Crystal record: ScSbTe3 (Cc)

This crystal was derived from BiSbTe3 (Cc; itself made from Sb2Te3 by substitution) by replacing Bi by Sc.

Structure relaxed by PBE in the program VASP.

Computing times, on virtual CPUs of a shared server
Method | k-points | One run
PBE (VASP) | 4×4×3 | 6.8 min on 1 CPU
One run is the wall time to compute the 10-atom cell from scratch, at fixed geometry with those k-points, plus any analysis of its bands, orbitals and charges, which differs between methods.

An atom moved by 1.0 Å as the cell relaxed, so its bonds may not be those that it was built with. The cell's proportions changed by 61% as it relaxed. Spin-orbit coupling is left out of the properties listed below, though the crystal holds Te. In PBE, the conduction edge lies off the points of symmetry and was only roughly located, which at times puts the electron mass 10% or more off. In PBE, the valence edge lies off the points of symmetry and was only roughly located, which at times puts the hole mass 10% or more off.

Property | PBE
Band gap (eV) | 0.59
Formation energy (eV/atom) | −0.521
Volume per atom (Å³) | 35.26
Harmonic-mean electron mass (m_e) | 0.744
Harmonic-mean hole mass (m_e) | 0.47

In PBE the gap is indirect; the valence edge is mainly Te p; the conduction edge is mainly Sc d, Sb p and Te p. The machine-learned potential SevenNet-l3i5 has no result, as it relaxes the crystal to another structure.

The crystal is monoclinic (Cc). Its primitive cell in JSON:
{"lattice_angstrom": [[7.7746, -3.5528, -0.5854], [7.7746, 3.5528, -0.5854], [-3.8693, 0.0, 6.6732]], "species": ["Sb", "Sb", "Te", "Te", "Te", "Te", "Te", "Te", "Sc", "Sc"], "fractional": [[0.1876, 0.4979, 0.2988], [0.4979, 0.1876, 0.7988], [0.793, 0.8194, 0.0864], [0.1521, 0.2025, 0.412], [0.2025, 0.1521, 0.912], [0.8194, 0.793, 0.5864], [0.5268, 0.5034, 0.7746], [0.5034, 0.5268, 0.2746], [0.4865, 0.8307, 0.1783], [0.8307, 0.4865, 0.6783]]}

Sc has 6 Te at 2.92 to 3.10 Å; Sb has 6 Te at 2.90 to 3.50 Å.